Relaxed structures: WMo3SeTe7

Sheets with different numbers of (001) layers were taken from layered WMo3SeTe7, stacked as in the bulk. Indices refer to the conventional cell of the ordered crystal (Pm). Each sheet stands free in vacuum, and its atoms and in-plane lattice relaxed.

WMo3SeTe7 (Pm), relaxed in PBE+D3(BJ) (GPAW):
{"group": "Pm", "cell": {"a": 6.234, "b": 3.44, "c": 13.245, "beta": 92.66}, "sites": [["Mo", "1a", 0.6955, 0, 0.4887], ["Mo", "1b", 0.336, 0.5, 0.5036], ["Mo", "1b", 0.7961, 0.5, 0.9998], ["Se", "1a", 0.5682, 0, 0.0997], ["Te", "1a", 0.0758, 0, 0.3905], ["Te", "1a", 0.4525, 0, 0.6524], ["Te", "1a", 0.8957, 0, 0.8517], ["Te", "1b", 0.0769, 0.5, 0.1624], ["Te", "1b", 0.3994, 0.5, 0.8931], ["Te", "1b", 0.576, 0.5, 0.3387], ["Te", "1b", 0.9551, 0.5, 0.6056], ["W", "1a", 0.1728, 0, 0.0139]]}

A sheet of WMo3SeTe7 (Pm), 1 layer, relaxed in PBE+D3(BJ) (GPAW):
12
Lattice="6.2113 0 0 0 3.4261 0 0 0 23.5871" pbc="T T F"
Te 5.622 0 6.473
Te 2.547 1.713 6.969
Mo 4.936 1.713 8.438
W 1.058 0 8.614
Se 3.452 0 9.763
Te 0.38 1.713 10.588
Te 3.376 1.713 12.957
Te 0.24 0 13.636
Mo 4.028 0 14.945
Mo 1.786 1.713 15.152
Te 5.567 1.713 16.539
Te 2.428 0 17.127

A sheet of WMo3SeTe7 (Pm), 2 layers, relaxed in PBE+D3(BJ) (GPAW):
24
Lattice="6.2222 0 0 0 3.4321 0 0 0 36.8039" pbc="T T F"
Te 5.601 0 6.45
Te 2.522 1.716 6.946
Mo 4.913 1.716 8.415
W 1.031 0 8.585
Se 3.429 0 9.733
Te 0.355 1.716 10.557
Te 3.381 1.716 12.905
Te 0.239 0 13.588
Mo 4.034 0 14.892
Mo 1.789 1.716 15.091
Te 5.579 1.716 16.446
Te 2.422 0 17.063
Te 5.048 0 19.732
Te 1.935 1.716 20.278
Mo 4.339 1.716 21.695
W 0.448 0 21.885
Se 2.857 0 23.021
Te 5.984 1.716 23.854
Te 2.785 1.716 26.211
Te 5.867 0 26.894
Mo 3.438 0 28.196
Mo 1.193 1.716 28.403
Te 4.98 1.716 29.786
Te 1.837 0 30.375
